Relaxed structures: MoTe2

Sheets with different numbers of (0001) layers were taken from layered MoTe2, stacked as in the bulk. Each sheet stands free in vacuum, and its atoms and in-plane lattice relaxed.

A sheet of MoTe2 (P-6m2), 2 layers, relaxed in r2SCAN+rVV10:
6
Lattice="3.5382 0 0 -1.7691 3.0642 0 0 0 24.4053" pbc="T T F"
Te 0 2.043 6.484
Mo 0 0 8.278
Te 0 2.043 10.074
Te 0 2.043 14.332
Mo 0 0 16.128
Te 0 2.043 17.922

A sheet of MoTe2 (P-6m2), 2 layers, relaxed in rVV10:
6
Lattice="3.5909 0 0 -1.7954 3.1098 0 0 0 24.4053" pbc="T T F"
Te 0 2.073 6.495
Mo 0 0 8.321
Te 0 2.073 10.15
Te 0 2.073 14.255
Mo 0 0 16.084
Te 0 2.073 17.91

A sheet of MoTe2 (P-6m2), 4 layers, relaxed in r2SCAN+rVV10:
12
Lattice="3.5373 0 0 -1.7687 3.0634 0 0 0 39.9042" pbc="T T F"
Te 0 2.042 6.377
Mo 0 0 8.172
Te 0 2.042 9.969
Te 0 2.042 14.228
Mo 0 0 16.024
Te 0 2.042 17.82
Te 0 2.042 22.084
Mo 0 0 23.88
Te 0 2.042 25.677
Te 0 2.042 29.935
Mo 0 0 31.732
Te 0 2.042 33.527

A sheet of MoTe2 (P-6m2), 4 layers, relaxed in rVV10:
12
Lattice="3.5896 0 0 -1.7948 3.1087 0 0 0 39.9042" pbc="T T F"
Te 0 2.072 6.428
Mo 0 0 8.256
Te 0 2.072 10.086
Te 0 2.072 14.219
Mo 0 0 16.049
Te 0 2.072 17.879
Te 0 2.072 22.025
Mo 0 0 23.855
Te 0 2.072 25.685
Te 0 2.072 29.819
Mo 0 0 31.649
Te 0 2.072 33.476
